Relaxed structures: SbVBr8

Biaxial strain was applied to SbVBr8 in the (010) plane. Positive strain is tensile. Indices refer to the conventional cell of the ordered crystal (P2). The atoms and the rest of the lattice relaxed, so that the only stress is the imposed one.

SbVBr8 (P2), relaxed in LDA (CP2K):
{"group": "P2", "cell": {"a": 6.211, "b": 7.469, "c": 6.438, "beta": 108.64}, "sites": [["Br", "2e", 0.2362, 0.3591, 0.235], ["Br", "2e", 0.2418, 0.1374, 0.77], ["Br", "2e", 0.2419, 0.9, 0.2137], ["Br", "2e", 0.2801, 0.606, 0.7374], ["Sb", "1b", 0, 0.8355, 0.5], ["V", "1a", 0, 0.1596, 0]]}

SbVBr8 (P2), -1.5% biaxial strain in the (010) plane, relaxed in PBE+D3(BJ) (VASP):
{"group": "P2", "cell": {"a": 6.326, "b": 7.743, "c": 6.464, "beta": 108.55}, "sites": [["Br", "2e", 0.2364, 0.3526, 0.2354], ["Br", "2e", 0.237, 0.1339, 0.7664], ["Br", "2e", 0.2404, 0.903, 0.2166], ["Br", "2e", 0.2758, 0.6139, 0.7346], ["Sb", "1b", 0, 0.8354, 0.5], ["V", "1a", 0, 0.1578, 0]]}

SbVBr8 (P2), -1.5% biaxial strain in the (010) plane, relaxed in LDA (CP2K):
{"group": "P2", "cell": {"a": 6.118, "b": 7.579, "c": 6.341, "beta": 108.64}, "sites": [["Br", "2e", 0.2398, 0.3567, 0.2377], ["Br", "2e", 0.242, 0.1375, 0.7641], ["Br", "2e", 0.2474, 0.9035, 0.2134], ["Br", "2e", 0.2806, 0.6056, 0.7408], ["Sb", "1b", 0, 0.8336, 0.5], ["V", "1a", 0, 0.1598, 0]]}

SbVBr8 (P2), -3% biaxial strain in the (010) plane, relaxed in PBE+D3(BJ) (VASP):
{"group": "P2", "cell": {"a": 6.23, "b": 7.851, "c": 6.366, "beta": 108.55}, "sites": [["Br", "2e", 0.2378, 0.1336, 0.7613], ["Br", "2e", 0.2398, 0.3507, 0.2379], ["Br", "2e", 0.2457, 0.9063, 0.2164], ["Br", "2e", 0.2766, 0.6135, 0.7378], ["Sb", "1b", 0, 0.8337, 0.5], ["V", "1a", 0, 0.158, 0]]}

SbVBr8 (P2), -3% biaxial strain in the (010) plane, relaxed in LDA (CP2K):
{"group": "P2", "cell": {"a": 6.025, "b": 7.703, "c": 6.244, "beta": 108.64}, "sites": [["Br", "2e", 0.2419, 0.1374, 0.7583], ["Br", "2e", 0.2434, 0.3543, 0.2401], ["Br", "2e", 0.2529, 0.9073, 0.2128], ["Br", "2e", 0.2808, 0.6052, 0.7432], ["Sb", "1b", 0, 0.8316, 0.5], ["V", "1a", 0, 0.1602, 0]]}

SbVBr8 (P2), -4.5% biaxial strain in the (010) plane, relaxed in PBE+D3(BJ) (VASP):
{"group": "P2", "cell": {"a": 6.133, "b": 7.975, "c": 6.267, "beta": 108.55}, "sites": [["Br", "2e", 0.2383, 0.1333, 0.7564], ["Br", "2e", 0.2431, 0.3488, 0.2402], ["Br", "2e", 0.2511, 0.9097, 0.216], ["Br", "2e", 0.2774, 0.6131, 0.7403], ["Sb", "1b", 0, 0.8317, 0.5], ["V", "1a", 0, 0.1585, 0]]}

SbVBr8 (P2), -4.5% biaxial strain in the (010) plane, relaxed in LDA (CP2K):
{"group": "P2", "cell": {"a": 5.932, "b": 7.843, "c": 6.147, "beta": 108.64}, "sites": [["Br", "2e", 0.2413, 0.1373, 0.7527], ["Br", "2e", 0.2471, 0.3519, 0.2421], ["Br", "2e", 0.2582, 0.911, 0.2121], ["Br", "2e", 0.2811, 0.6048, 0.7447], ["Sb", "1b", 0, 0.8294, 0.5], ["V", "1a", 0, 0.1606, 0]]}

SbVBr8 (P2), -4.5% biaxial strain in the (010) plane, other dimensions held, relaxed in PBE+D3(BJ) (VASP):
{"group": "P2", "cell": {"a": 6.133, "b": 7.649, "c": 6.267, "beta": 108.55}, "sites": [["Br", "2e", 0.2413, 0.1363, 0.758], ["Br", "2e", 0.2418, 0.3577, 0.2414], ["Br", "2e", 0.2506, 0.9027, 0.216], ["Br", "2e", 0.2793, 0.6072, 0.7436], ["Sb", "1b", 0, 0.8322, 0.5], ["V", "1a", 0, 0.1601, 0]]}

SbVBr8 (P2), -4.5% biaxial strain in the (010) plane, other dimensions held, relaxed in LDA (CP2K):
{"group": "P2", "cell": {"a": 5.932, "b": 7.469, "c": 6.147, "beta": 108.64}, "sites": [["Br", "2e", 0.2437, 0.3618, 0.2445], ["Br", "2e", 0.2463, 0.1404, 0.7561], ["Br", "2e", 0.2575, 0.9019, 0.2124], ["Br", "2e", 0.2822, 0.5995, 0.7498], ["Sb", "1b", 0, 0.8315, 0.5], ["V", "1a", 0, 0.1613, 0]]}
